Relaxed structures: CsVS2O8

One point defect at a time was put into CsVS2O8: S interstitial; H interstitial; Li interstitial. The perfect cell has 36 atoms. Its lattice was held, and the atoms relaxed.

CsVS2O8 (P-3), spin-polarized, relaxed in r2SCAN:
{"group": "P-3", "cell": {"a": 4.898, "c": 8.831}, "sites": [["Cs", "1a", 0, 0, 0], ["O", "2d", "1/3", "2/3", 0.1459], ["O", "6g", 0.0717, 0.361, 0.3669], ["S", "2d", "1/3", "2/3", 0.3104], ["V", "1b", 0, 0, 0.5]]}

A neutral S interstitial in CsVS2O8 (P-3), 36-atom cell, spin-polarized, relaxed in r2SCAN:
37
Lattice="-7.3463 4.2414 0 0 8.4828 0 2.4488 -4.2414 -8.8308" pbc="T T T"
Cs -2.359 4.239 -8.768
Cs -0.277 0.016 -8.673
Cs 2.262 -3.914 -8.543
O -0.054 2.855 -7.608
O -4.836 2.957 -7.599
O -2.55 7.012 -7.529
S -0.022 2.897 -6.153
S -4.895 2.939 -6.149
S -2.458 7.115 -6.083
O -1.047 -1.129 -5.672
O -5.419 1.624 -5.675
O 1.397 3.103 -5.734
O -0.876 4.014 -5.663
O -5.748 4.055 -5.708
O -0.529 1.625 -5.601
O -3.505 3.093 -5.622
O -3.279 8.274 -5.633
O -2.965 5.872 -5.461
V -4.885 8.516 -4.506
V 0.025 0.068 -4.442
V -2.483 4.247 -4.423
O 0.912 -1.268 -3.48
O 0.756 4.324 -3.46
O -3.87 1.217 -3.287
O -1.955 2.688 -3.327
O -4.089 4.607 -3.258
O -6.306 5.627 -3.34
O -4.335 7.022 -3.292
O -1.603 0.305 -3.204
O -1.411 5.306 -3.071
S -2.482 1.412 -2.77
S -4.927 5.745 -2.798
S -0.108 4.949 -2.459
S -6.564 10.949 -1.983
O -2.527 1.49 -1.32
O -4.978 5.745 -1.345
O -0.204 4.199 -1.233

A neutral S interstitial in CsVS2O8 (P-3), 36-atom cell, spin-polarized, relaxed in PBEsol:
37
Lattice="-7.3402 4.2378 0 0 8.4757 0 2.4467 -4.2378 -8.7846" pbc="T T T"
Cs -2.358 4.233 -8.745
Cs -0.279 0.005 -8.62
Cs 2.282 -3.946 -8.444
O -4.834 2.938 -7.578
O -0.069 2.865 -7.59
O -2.549 6.991 -7.513
S -4.893 2.934 -6.12
S -0.028 2.904 -6.127
S -2.464 7.11 -6.059
O -1.045 -1.095 -5.658
O 1.576 -0.175 -5.696
O 1.397 3.115 -5.711
O -5.415 1.619 -5.629
O -0.523 1.616 -5.579
O -3.498 3.112 -5.594
O -0.891 4.018 -5.624
O -3.307 8.267 -5.621
O -2.954 5.861 -5.422
V -4.889 8.507 -4.471
V 0.03 0.07 -4.437
V -2.478 4.246 -4.388
O 0.875 -1.268 -3.507
O 0.766 4.316 -3.416
O -3.864 1.196 -3.251
O -1.951 2.696 -3.304
O -6.309 5.599 -3.328
O -4.337 7.016 -3.267
O -1.579 0.296 -3.249
O -4.074 4.586 -3.232
O -1.42 5.316 -3.047
S -2.461 1.397 -2.761
S -4.924 5.73 -2.775
S -0.107 4.972 -2.429
S -6.551 10.982 -1.975
O -2.466 1.438 -1.302
O -4.984 5.726 -1.314
O -0.204 4.254 -1.174

A neutral H interstitial in CsVS2O8 (P-3), 36-atom cell, spin-polarized, relaxed in r2SCAN:
37
Lattice="-7.3463 4.2414 0 0 8.4828 0 2.4488 -4.2414 -8.8308" pbc="T T T"
Cs -4.902 0.033 -8.785
Cs -2.462 4.224 -8.813
Cs -0.037 0.043 -8.735
O -0.038 2.952 -7.554
O -2.452 7.037 -7.554
O -5.027 2.701 -7.504
S -4.934 2.899 -6.073
S -0.02 2.915 -6.1
S -2.464 7.089 -6.1
O -3.521 3.065 -5.684
O -0.58 1.623 -5.634
O 1.38 3.056 -5.621
O -5.755 4.048 -5.635
O -0.838 4.03 -5.551
O -2.999 5.813 -5.558
O -1.079 7.299 -5.597
O -3.323 8.215 -5.649
O -5.497 1.685 -5.345
V -0.063 0.112 -4.431
V -2.48 4.248 -4.406
V -4.866 8.422 -4.372
H 1.163 6.435 -4.211
O 0.605 6.812 -3.402
O -1.944 2.7 -3.233
O -4.093 4.487 -3.23
O -6.309 5.466 -3.172
O -4.347 6.894 -3.196
O -3.855 9.681 -3.157
O -1.6 0.303 -3.148
O 0.809 4.436 -3.105
O -1.416 5.454 -3.11
S -2.464 1.423 -2.679
S -4.908 5.614 -2.699
S -0.028 5.552 -2.668
O 0.054 5.815 -1.256
O -2.453 1.474 -1.226
O -4.883 5.602 -1.244

A neutral H interstitial in CsVS2O8 (P-3), 36-atom cell, spin-polarized, relaxed in PBEsol:
37
Lattice="-7.3402 4.2378 0 0 8.4757 0 2.4467 -4.2378 -8.7846" pbc="T T T"
Cs -2.443 4.232 -8.772
Cs 2.434 -4.213 -8.747
Cs -0.046 0.035 -8.704
O -5.025 2.685 -7.481
O -0.04 2.923 -7.523
O -2.471 7.043 -7.53
S -0.017 2.912 -6.06
S -2.471 7.095 -6.067
S -4.925 2.919 -6.05
O -3.506 3.087 -5.665
O -1.071 -1.151 -5.584
O -0.564 1.614 -5.567
O 1.394 3.079 -5.591
O -5.762 4.065 -5.617
O -3.341 8.224 -5.608
O -0.85 4.032 -5.525
O -2.988 5.81 -5.514
O -5.496 1.695 -5.294
V -0.062 0.1 -4.4
V -2.472 4.25 -4.371
H 1.181 6.397 -4.286
V -4.865 8.417 -4.337
O 0.585 6.806 -3.419
O -1.948 2.697 -3.219
O -4.08 4.476 -3.204
O -4.362 6.894 -3.182
O -1.584 0.287 -3.125
O 0.825 4.429 -3.095
O -6.321 5.433 -3.142
O -1.426 5.424 -3.069
O -3.86 9.649 -3.129
S -2.457 1.412 -2.659
S -4.91 5.602 -2.676
S -0.018 5.559 -2.66
O -2.445 1.466 -1.196
O -4.884 5.601 -1.213
O 0.078 5.823 -1.237

A neutral Li interstitial in CsVS2O8 (P-3), 36-atom cell, spin-polarized, relaxed in r2SCAN:
{"group": "R3", "cell": {"a": 8.483, "c": 26.492}, "sites": [["Cs", "9b", 0.0011, 0.6697, 0.6704], ["Li", "3a", 0, 0, 0.2031], ["O", "3a", 0, 0, 0.0494], ["O", "3a", 0, 0, 0.3822], ["O", "3a", 0, 0, 0.7161], ["O", "9b", 0.0028, 0.3351, 0.9548], ["O", "9b", 0.0736, 0.5241, 0.5477], ["O", "9b", 0.076, 0.5199, 0.2143], ["O", "9b", 0.0792, 0.5248, 0.881], ["O", "9b", 0.1876, 0.1136, 0.1243], ["O", "9b", 0.1891, 0.1155, 0.4559], ["O", "9b", 0.1896, 0.1119, 0.7897], ["S", "3a", 0, 0, 0.1041], ["S", "3a", 0, 0, 0.4371], ["S", "3a", 0, 0, 0.771], ["S", "9b", 0.0013, 0.3316, 0.9], ["V", "9b", 0.0011, 0.6612, 0.1677]]}

A neutral Li interstitial in CsVS2O8 (P-3), 36-atom cell, spin-polarized, relaxed in PBEsol:
{"group": "R3", "cell": {"a": 8.476, "c": 26.354}, "sites": [["Cs", "9b", 0.0005, 0.6695, 0.3372], ["Li", "3a", 0, 0, 0.8697], ["O", "3a", 0, 0, 0.0482], ["O", "3a", 0, 0, 0.3822], ["O", "3a", 0, 0, 0.7151], ["O", "9b", 0.0022, 0.3347, 0.6221], ["O", "9b", 0.0731, 0.5256, 0.2144], ["O", "9b", 0.075, 0.5213, 0.8808], ["O", "9b", 0.0783, 0.5255, 0.5475], ["O", "9b", 0.1889, 0.1151, 0.7908], ["O", "9b", 0.1904, 0.1176, 0.1227], ["O", "9b", 0.1907, 0.1145, 0.4566], ["S", "3a", 0, 0, 0.1038], ["S", "3a", 0, 0, 0.4378], ["S", "3a", 0, 0, 0.7704], ["S", "9b", 0.001, 0.3311, 0.5667], ["V", "9b", 0.0011, 0.6621, 0.8345]]}
